Cubic RbKZnSe from first principles

This crystal was modelled from RbKHgTe (F-43m) by replacing Hg by Zn, then replacing Te by Se.

We optimised the atoms and lattice with plane-wave PBEsol in ABINIT, keeping the symmetry. For comparison we relaxed it with the hybrid HSE06 (VASP), AM05+U (VASP; U = 5 eV on Zn d) and the machine-learned potential SevenNet-0.

Computing times, on virtual CPUs of a shared AMD EPYC server
Method | k-points | One run
PBEsol (ABINIT) | 6×6×6 | 2.1 min on 1 CPU
AM05+U (VASP) | 6×6×6 | not given
r2SCAN (GPAW) | 6×6×6 | not given
MS-B86bl (VASP) | 6×6×6 | not given
DD-r2SCANH (VASP) | 3×3×3 | not given
HSE06 (VASP) | 3×3×3 | not given
SevenNet-0 | n/a | under 1 s on 1 CPU
One run is the wall time to compute the 4-atom cell from scratch, at fixed geometry with those k-points, plus any analysis of its bands, orbitals and charges, which differs between methods. One run of DD-r2SCANH (VASP) leaves out the run for its permittivity. Semilocal runs correct the energies, forces and stresses of HSE06 (VASP) for a coarse k-mesh, and a single run's time leaves them out.

The HSE06 k-mesh is coarse, which can put its gap about 0.05 eV off.

The crystal is cubic, F-43m (No. 216), with a = 7.952 Å. Its sites are K 4b (0, 0, 1/2); Rb 4a (0, 0, 0); Se 4d (1/4, 1/4, 3/4); Zn 4c (1/4, 1/4, 1/4).

At 0 K, PBEsol finds no imaginary vibration at the zone centre, though SevenNet-0 finds a vibration that is very soft or unstable.

Band gap (eV): PBEsol gives 1.77, HSE06 gives 2.40, AM05+U gives 1.79
Formation energy (eV/atom): PBEsol gives −0.485, HSE06 gives −0.588, SevenNet-0 gives −0.525
Volume per atom (Å³): PBEsol gives 31.43, HSE06 gives 33.58, AM05+U gives 32.64, SevenNet-0 gives 33.49
Bulk modulus (GPa): PBEsol gives 17, HSE06 gives 16, AM05+U gives 15
Harmonic-mean electron mass (m_e): HSE06 gives 0.439, AM05+U gives 0.452
Harmonic-mean hole mass (m_e): HSE06 gives 0.62, AM05+U gives 0.63
Shear modulus (GPa): PBEsol gives 9, HSE06 gives 9, AM05+U gives 9
Debye temperature from elasticity (K): PBEsol gives 169, HSE06 gives 166, AM05+U gives 167
Highest TO phonon at Γ (cm⁻¹): PBEsol gives 110, HSE06 gives 105, AM05+U gives 107, SevenNet-0 gives 96

In PBEsol the gap is direct; the valence edge is mainly Se p and Zn s; the conduction edge is mainly Zn p.